Computed properties of InGa4AlSb6 (Pm)

This crystal was derived from In5AlSb6 (Pm; itself made from InSb by substitution) by replacing 80% of the In by Ga in an ordered pattern.

How was it computed?
The geometry is from LDA (VASP, 450 eV cutoff) under symmetry constraints. Single-point runs followed with MS2 (VASP). Values from the machine-learned potential SevenNet-0 follow a separate relaxation.

Computing times, on virtual CPUs of a shared server
Method | k-points | One run
LDA (VASP) | 3×5×2 | 3.6 min on 1 CPU
MS2 (VASP) | 3×5×2 | 5 min on 2 CPUs
PBE0 (VASP) | 2×3×1 | 4.5 min on 2 CPUs
SevenNet-0 | n/a | under 1 s on 1 CPU
One run is the wall time to compute the 12-atom cell from scratch, at fixed geometry with those k-points, plus any analysis of its bands, orbitals and charges, which differs between methods.

Where are the atoms?
The crystal is monoclinic (Pm). Its primitive cell in fractional coordinates:
a, b, c = 7.504, 4.355, 10.611 Å; α, β, γ = 90°, 90.05°, 90°
Al 0.8306 0.5 0.6653
Ga 0.997 0 0.9946
Ga 0.5016 0.5 0.0004
Ga 0.6656 0 0.3319
Ga 0.3374 0 0.6727
In 0.1671 0.5 0.335
Sb 0.5118 0.5 0.2468
Sb 0.9878 0 0.2414
Sb 0.1701 0.5 0.5963
Sb 0.335 0 0.9208
Sb 0.6651 0 0.5806
Sb 0.8309 0.5 0.9144

Al has 4 Sb at 2.64 to 2.66 Å; In has 4 Sb at 2.75 to 2.77 Å; Ga has 4 Sb at 2.60 to 2.65 Å.

What does the calculation predict?
Property | Method and value
Band gap (eV) | LDA gives 0.04, MS2 gives 0.42
Formation energy (eV/atom) | LDA gives −0.101, SevenNet-0 gives −0.140
Volume per atom (Å³) | LDA gives 28.89, SevenNet-0 gives 31.17
Bulk modulus (GPa) | SevenNet-0 gives 41

The LDA gap is so narrow that the bands may be crossed or inverted.

What is known of its stability?
At 0 K, SevenNet-0 finds no imaginary vibration in a supercell of 24 atoms. Its LDA energy of mixing from In5AlSb6 and Ga5AlSb6 in the Pm structure is +8 meV/atom.